Relaxed structures: Ta2WRu

In Ta2WRu, every Ru atom was replaced by Ti, Mo or Ir. Each began in the structure of Ta2WRu, and the atoms and the lattice relaxed within its symmetry.

Ta2WRu (Fm-3m), relaxed in LDA+SOC (VASP):
{"group": "Fm-3m", "cell": {"a": 6.31}, "sites": [["Ru", "4b", 0, 0, 0.5], ["Ta", "8c", 0.25, 0.25, 0.25], ["W", "4a", 0, 0, 0]]}

Ta2WRu (Fm-3m), relaxed in OFR2 (VASP):
{"group": "Fm-3m", "cell": {"a": 6.356}, "sites": [["Ru", "4b", 0, 0, 0.5], ["Ta", "8c", 0.25, 0.25, 0.25], ["W", "4a", 0, 0, 0]]}

Ta2WRu (Fm-3m), relaxed in HSE06 (our DFT code):
{"group": "Fm-3m", "cell": {"a": 6.371}, "sites": [["Ru", "4b", 0, 0, 0.5], ["Ta", "8c", 0.25, 0.25, 0.25], ["W", "4a", 0, 0, 0]]}

Ta2WTi (Fm-3m), relaxed in r2SCAN (our DFT code):
{"group": "Fm-3m", "cell": {"a": 6.488}, "sites": [["Ta", "8c", 0.25, 0.25, 0.25], ["Ti", "4b", 0, 0, 0.5], ["W", "4a", 0, 0, 0]]}

Ta2WTi (Fm-3m), relaxed in PBEsol (our DFT code):
{"group": "Fm-3m", "cell": {"a": 6.436}, "sites": [["Ta", "8c", 0.25, 0.25, 0.25], ["Ti", "4b", 0, 0, 0.5], ["W", "4a", 0, 0, 0]]}

Ta2WTi (Fm-3m), relaxed in LDA+SOC (VASP):
{"group": "Fm-3m", "cell": {"a": 6.387}, "sites": [["Ta", "8c", 0.25, 0.25, 0.25], ["Ti", "4b", 0, 0, 0.5], ["W", "4a", 0, 0, 0]]}

Ta2WTi (Fm-3m), relaxed in OFR2 (VASP):
{"group": "Fm-3m", "cell": {"a": 6.457}, "sites": [["Ta", "8c", 0.25, 0.25, 0.25], ["Ti", "4b", 0, 0, 0.5], ["W", "4a", 0, 0, 0]]}

Ta2WTi (Fm-3m), relaxed in rSCAN (VASP):
{"group": "Fm-3m", "cell": {"a": 6.479}, "sites": [["Ta", "8c", 0.25, 0.25, 0.25], ["Ti", "4b", 0, 0, 0.5], ["W", "4a", 0, 0, 0]]}

Ta2WTi (Fm-3m), relaxed in HSE06 (our DFT code):
{"group": "Fm-3m", "cell": {"a": 6.485}, "sites": [["Ta", "8c", 0.25, 0.25, 0.25], ["Ti", "4b", 0, 0, 0.5], ["W", "4a", 0, 0, 0]]}

Ta2WMo (Fm-3m), relaxed in LDA+SOC (VASP):
{"group": "Fm-3m", "cell": {"a": 6.366}, "sites": [["Mo", "4b", 0, 0, 0.5], ["Ta", "8c", 0.25, 0.25, 0.25], ["W", "4a", 0, 0, 0]]}

Ta2WMo (Fm-3m), relaxed in OFR2 (VASP):
{"group": "Fm-3m", "cell": {"a": 6.417}, "sites": [["Mo", "4b", 0, 0, 0.5], ["Ta", "8c", 0.25, 0.25, 0.25], ["W", "4a", 0, 0, 0]]}

Ta2WMo (Fm-3m), relaxed in rSCAN (VASP):
{"group": "Fm-3m", "cell": {"a": 6.438}, "sites": [["Mo", "4b", 0, 0, 0.5], ["Ta", "8c", 0.25, 0.25, 0.25], ["W", "4a", 0, 0, 0]]}

Ta2WIr (Fm-3m), relaxed in PBEsol (our DFT code):
{"group": "Fm-3m", "cell": {"a": 6.369}, "sites": [["Ir", "4b", 0, 0, 0.5], ["Ta", "8c", 0.25, 0.25, 0.25], ["W", "4a", 0, 0, 0]]}

Ta2WIr (Fm-3m), relaxed in LDA+SOC (VASP):
{"group": "Fm-3m", "cell": {"a": 6.342}, "sites": [["Ir", "4b", 0, 0, 0.5], ["Ta", "8c", 0.25, 0.25, 0.25], ["W", "4a", 0, 0, 0]]}

Ta2WIr (Fm-3m), relaxed in OFR2 (VASP):
{"group": "Fm-3m", "cell": {"a": 6.379}, "sites": [["Ir", "4b", 0, 0, 0.5], ["Ta", "8c", 0.25, 0.25, 0.25], ["W", "4a", 0, 0, 0]]}

Ta2WIr (Fm-3m), relaxed in rSCAN (VASP):
{"group": "Fm-3m", "cell": {"a": 6.4}, "sites": [["Ir", "4b", 0, 0, 0.5], ["Ta", "8c", 0.25, 0.25, 0.25], ["W", "4a", 0, 0, 0]]}

Ta2WIr (Fm-3m), relaxed in HSE06 (our DFT code):
{"group": "Fm-3m", "cell": {"a": 6.39}, "sites": [["Ir", "4b", 0, 0, 0.5], ["Ta", "8c", 0.25, 0.25, 0.25], ["W", "4a", 0, 0, 0]]}

Ta2WIr (Fm-3m), relaxed in LDA (SIESTA):
{"group": "Fm-3m", "cell": {"a": 6.325}, "sites": [["Ir", "4b", 0, 0, 0.5], ["Ta", "8c", 0.25, 0.25, 0.25], ["W", "4a", 0, 0, 0]]}

Ta2WTi (Fm-3m), held on the lattice of Ta2WRu, relaxed in r2SCAN (our DFT code):
{"group": "Fm-3m", "cell": {"a": 6.379}, "sites": [["Ta", "8c", 0.25, 0.25, 0.25], ["Ti", "4b", 0, 0, 0.5], ["W", "4a", 0, 0, 0]]}

Ta2WTi (Fm-3m), held on the lattice of Ta2WRu, relaxed in PBEsol (our DFT code):
{"group": "Fm-3m", "cell": {"a": 6.343}, "sites": [["Ta", "8c", 0.25, 0.25, 0.25], ["Ti", "4b", 0, 0, 0.5], ["W", "4a", 0, 0, 0]]}

Ta2WTi (Fm-3m), held on the lattice of Ta2WRu, relaxed in LDA+SOC (VASP):
{"group": "Fm-3m", "cell": {"a": 6.31}, "sites": [["Ta", "8c", 0.25, 0.25, 0.25], ["Ti", "4b", 0, 0, 0.5], ["W", "4a", 0, 0, 0]]}

Ta2WTi (Fm-3m), held on the lattice of Ta2WRu, relaxed in OFR2 (VASP):
{"group": "Fm-3m", "cell": {"a": 6.356}, "sites": [["Ta", "8c", 0.25, 0.25, 0.25], ["Ti", "4b", 0, 0, 0.5], ["W", "4a", 0, 0, 0]]}

Ta2WTi (Fm-3m), held on the lattice of Ta2WRu, relaxed in rSCAN (VASP):
{"group": "Fm-3m", "cell": {"a": 6.377}, "sites": [["Ta", "8c", 0.25, 0.25, 0.25], ["Ti", "4b", 0, 0, 0.5], ["W", "4a", 0, 0, 0]]}

Ta2WTi (Fm-3m), held on the lattice of Ta2WRu, relaxed in HSE06 (our DFT code):
{"group": "Fm-3m", "cell": {"a": 6.371}, "sites": [["Ta", "8c", 0.25, 0.25, 0.25], ["Ti", "4b", 0, 0, 0.5], ["W", "4a", 0, 0, 0]]}

Ta2WTi (Fm-3m), held on the lattice of Ta2WRu, relaxed in LDA (SIESTA):
{"group": "Fm-3m", "cell": {"a": 6.301}, "sites": [["Ta", "8c", 0.25, 0.25, 0.25], ["Ti", "4b", 0, 0, 0.5], ["W", "4a", 0, 0, 0]]}
